CdGe2SiTe5 (P3m1)

The starting structure is that of Ge2Sb2Te5 (P-3m1), with Sb replaced by equal parts of Cd and Si in one ordered arrangement.

How was it computed?
We optimised the atoms and lattice with plane-wave rev-vdW-DF2 in VASP, keeping the symmetry.

Computing times, on virtual CPUs of a shared server
Method | k-points | One run
rev-vdW-DF2 (VASP) | 10×10×2 | 2.3 min on 12 CPUs
r2SCAN+rVV10 (VASP) | 10×10×2 | 17 min on 2 CPUs
One run is the wall time to compute the 9-atom cell from scratch, at fixed geometry with those k-points, plus any analysis of its bands, orbitals and charges, which differs between methods.

The density of states is a broadened average over interpolated bands, and can be 20% or more from the value at the Fermi level itself.

Where are the atoms?
The crystal is trigonal (P3m1). Its primitive cell in JSON:
{"lattice_angstrom": [[-2.0672, 3.5805, 0.0], [-2.0672, -3.5805, 0.0], [0.0, 0.0, 16.4543]], "species": ["Si", "Ge", "Ge", "Cd", "Te", "Te", "Te", "Te", "Te"], "fractional": [[0.0, 0.0, 0.6747], [0.3333, 0.6667, 0.1042], [0.6667, 0.3333, 0.8879], [0.0, 0.0, 0.3283], [0.0, 0.0, 0.9972], [0.6667, 0.3333, 0.2068], [0.3333, 0.6667, 0.7868], [0.3333, 0.6667, 0.4261], [0.6667, 0.3333, 0.5879]]}

What does the calculation predict?
Formation energy (eV/atom): rev-vdW-DF2 gives −0.039
Volume per atom (Å³): rev-vdW-DF2 gives 27.06
Density of states at E_F (states/eV per atom): rev-vdW-DF2 gives 0.60

It has no band gap in rev-vdW-DF2, and the states at the Fermi level are mainly Te p.